Crystal record: HfIrCuAl (F-43m)

The starting structure is a calculated one from the Open Quantum Materials Database.

Method
Our DFT code relaxed the cell in r2SCAN, with our DFT code's soft PAW datasets, plane waves to 500 eV, Gaussian smearing of 0.1 eV. A copy was also relaxed with the hybrid HSE06 (our DFT code).

Computing times, on virtual CPUs of a shared AMD EPYC server
Method | k-points | One run
r2SCAN (our DFT code) | 10×10×10 | 25 s on 1 CPU
MS0 (VASP) | 10×10×10 | not given
r2SCAN+SOC (our DFT code) | 10×10×10 | 47 s on 1 CPU
HSE06 (our DFT code) | 8×8×8 | 31 s on 4 CPUs
HISS (our DFT code) | 8×8×8 | 40 s on 4 CPUs
RPA@r2SCAN (VASP) | n/a | not given
One run is the wall time to compute the 4-atom cell from scratch, at fixed geometry with those k-points, plus any analysis of its bands, orbitals and charges, which differs between methods. The RPA's time for a cell covers about twenty starts of its program, on the primitive cell and several k-meshes, which count as one run.

The plasma energy is the unscreened one, from the bands' slopes on the Fermi surface, which was sampled on a fine grid of its own, and not on the k-mesh. It is not the plasmon's energy, which is shifted by transitions between bands. Among metals that have been measured, Drude fits to optical data mostly come within 10% of such values for simple and noble metals. They are up to about 40% lower for transition metals and their compounds, and lower still for strongly correlated ones. Spin-orbit coupling can matter with Hf and Ir: in tests on metals with 5d elements, it lowered the plasma energy by 5% typically and 17% at most. The resistivity is only the part that phonons cause in a perfect, ordered crystal, by the Boltzmann equation with harmonic phonons and no thermal expansion. In tests, half of 74 compounds measured 1.1 to 2 times r2SCAN's value, or 1.2 to 2.1 times PBEsol's, in part from their defects. A quarter measured more, carbides often several times as much, and a few about a third less than was computed. Spin-orbit coupling is left out, and can matter with Hf or Ir: in tests with Ta, W, Re, Ir and Pt, leaving it out put the resistivity 4 to 36% low. With a mean free path under about 3 nm a real metal's resistivity begins to saturate. That is left out, and may be why PBEsol puts titanium's and vanadium's about 25% high. Vanadium's is 60% high in r2SCAN, which makes its coupling too strong. HSE06 tends to make a metal's bands too wide and its moments too large, so a GGA is often nearer to measurement.

Structure
data_HfIrCuAl
_symmetry_space_group_name_H-M 'F-43m'
_symmetry_Int_Tables_number 216
_cell_length_a 6.252
_cell_length_b 6.252
_cell_length_c 6.252
_cell_angle_alpha 90
_cell_angle_beta 90
_cell_angle_gamma 90
loop_
_atom_site_label
_atom_site_fract_x
_atom_site_fract_y
_atom_site_fract_z
Al1 0 0 0.5
Cu1 0.25 0.25 0.75
Hf1 0 0 0
Ir1 0.25 0.25 0.25

Properties
Property | Method and value
Formation energy (eV/atom) | r2SCAN gives −0.716, HSE06 gives −0.749
Volume per atom (Å³) | r2SCAN gives 15.28, HSE06 gives 15.36
Resistivity from phonons at 300 K (mean over directions), in μΩ cm | r2SCAN gives 55.3
Drude plasma energy (mean over directions), in eV | r2SCAN gives 4.60

It has no band gap in r2SCAN. It has none in HSE06 or HISS either.

Stability
At 0 K, r2SCAN finds no imaginary vibration in a supercell of 256 atoms, though the machine-learned potential MACE-MPA-0 finds a vibration that is very soft or unstable. The RPA's numerical error is about 5 meV per atom in a crystal with a clear gap and 15 in one without, or at times three times that, so it doesn't resolve smaller differences. In RPA@r2SCAN (VASP), at the r2SCAN geometry, this crystal's formation energy from the elements is −0.668 eV/atom.